Relaxed structures: Sn2Ge3

In Sn2Ge3, one Ge atom in 18 (site 2 of 3) was replaced by Si, In or Sb. All runs used one cell of 30 atoms, in which the atoms and the lattice relaxed.

In substituting for Ge (site 2 of 3) in Sn2Ge3 (C2/m), 1 in 18, relaxed in PBEsol:
30
Lattice="-6.4011 -3.6957 -0.0015 0.0004 -7.3921 -0.0008 2.1369 1.2337 17.6164" pbc="T T T"
Sn -2.133 -6.17 0.601
Sn -0.008 -2.459 0.601
Sn -4.259 -2.459 0.652
Sn -2.132 -6.173 3.423
Sn -0.01 -2.456 3.423
Sn -4.253 -2.455 3.46
Ge -4.282 -7.375 4.347
Ge -2.126 -3.718 4.347
Ge 0.011 0.007 4.347
Ge -4.266 -7.388 6.816
Ge -2.13 -3.696 6.817
Ge -0.002 -0.001 6.817
Ge -2.135 -1.233 7.481
Ge -4.267 -4.926 7.582
Ge 0.002 -4.929 7.583
Ge -4.266 -4.926 10.083
Ge 0.003 -4.928 10.083
In -2.132 -1.231 10.094
Ge -2.133 -6.051 10.787
Ge -4.358 -2.516 10.789
Ge 0.094 -2.518 10.788
Ge -2.134 -6.122 13.252
Ge -4.292 -2.478 13.253
Ge 0.033 -2.483 13.253
Sn -4.244 -7.402 14.185
Sn -2.131 -3.671 14.186
Sn -0.019 -0.011 14.169
Sn -4.246 -7.399 17.005
Sn -2.129 -3.674 17.006
Sn -0.015 -0.008 16.983

In substituting for Ge (site 2 of 3) in Sn2Ge3 (C2/m), 1 in 18, relaxed in r2SCAN:
30
Lattice="-6.4184 -3.7057 -0.0019 0.0002 -7.4116 -0.001 2.1434 1.2375 17.6591" pbc="T T T"
Sn -2.139 -6.185 0.601
Sn -4.27 -2.465 0.644
Sn -0.008 -2.466 0.602
Sn -2.139 -6.189 3.433
Sn -0.01 -2.464 3.434
Sn -4.266 -2.463 3.463
Ge -4.294 -7.397 4.354
Ge -2.134 -3.726 4.355
Ge 0.012 0.007 4.355
Ge -4.276 -7.409 6.824
Ge -2.136 -3.705 6.825
Ge -0.003 -0.001 6.825
Ge -2.14 -1.235 7.495
Ge -4.278 -4.939 7.602
Ge 0.002 -4.941 7.603
Ge -4.277 -4.938 10.106
Ge 0.003 -4.941 10.107
In -2.136 -1.233 10.11
Ge -2.138 -6.065 10.823
Ge -4.37 -2.523 10.824
Ge 0.097 -2.525 10.824
Ge -2.14 -6.138 13.288
Ge -4.303 -2.484 13.288
Ge 0.033 -2.49 13.289
Sn -4.257 -7.421 14.22
Sn -2.136 -3.682 14.221
Sn -0.018 -0.01 14.202
Sn -0.011 -0.006 17.028
Sn -4.259 -7.418 17.052
Sn -2.135 -3.685 17.053

Sb substituting for Ge (site 2 of 3) in Sn2Ge3 (C2/m), 1 in 18, relaxed in PBEsol:
30
Lattice="-6.466 -3.7331 -0.001 -0.001 -7.4646 -0.0005 2.1576 1.2457 17.4373" pbc="T T T"
Sn -2.156 -6.222 0.578
Sn -4.309 -2.488 0.599
Sn -0.002 -2.487 0.578
Sn -2.157 -6.226 3.397
Sn -4.307 -2.487 3.414
Sn -0.005 -2.486 3.398
Ge -4.317 -7.459 4.289
Ge -2.153 -3.74 4.29
Ge 0.001 0.001 4.29
Ge -4.329 -7.453 6.756
Ge -2.154 -3.754 6.757
Ge 0.018 0.011 6.757
Ge -2.155 -1.244 7.333
Ge -4.31 -4.976 7.448
Ge 0.001 -4.976 7.449
Ge -4.311 -4.976 9.92
Ge 0 -4.977 9.921
Sb -2.154 -1.244 9.986
Ge -2.154 -6.058 10.707
Ge -4.448 -2.568 10.707
Ge 0.142 -2.568 10.708
Ge -2.154 -6.21 13.166
Ge -4.316 -2.492 13.166
Ge 0.01 -2.492 13.166
Sn -0.001 -0.001 14.049
Sn -4.305 -7.466 14.051
Sn -2.153 -3.727 14.051
Sn -4.302 -7.468 16.87
Sn -2.153 -3.723 16.871
Sn -0.005 -0.003 16.866

Sb substituting for Ge (site 2 of 3) in Sn2Ge3 (C2/m), 1 in 18, relaxed in r2SCAN:
30
Lattice="-6.4865 -3.745 -0.0019 0.0014 -7.4924 -0.0009 2.1661 1.2506 17.4616" pbc="T T T"
Sn -2.161 -6.245 0.567
Sn -4.323 -2.496 0.587
Sn -0.001 -2.497 0.568
Sn -2.16 -6.246 3.397
Sn -4.32 -2.494 3.411
Sn -0.002 -2.495 3.397
Ge -4.327 -7.486 4.287
Ge -2.159 -3.752 4.288
Ge 0.003 0.002 4.288
Ge -4.339 -7.479 6.755
Ge -2.159 -3.766 6.756
Ge 0.019 0.011 6.756
Ge -2.161 -1.248 7.352
Ge -4.323 -4.993 7.465
Ge 0.002 -4.995 7.466
Ge -4.322 -4.993 9.938
Ge 0.003 -4.994 9.939
Sb -2.16 -1.247 10.004
Ge -2.159 -6.077 10.727
Ge -4.465 -2.578 10.728
Ge 0.146 -2.579 10.728
Ge -2.159 -6.229 13.187
Ge -4.332 -2.501 13.187
Ge 0.014 -2.502 13.188
Sn -4.316 -7.494 14.072
Sn -2.16 -3.738 14.073
Sn -0.003 -0.002 14.072
Sn -4.312 -7.493 16.902
Sn -2.157 -3.735 16.903
Sn -0.002 -0.001 16.9
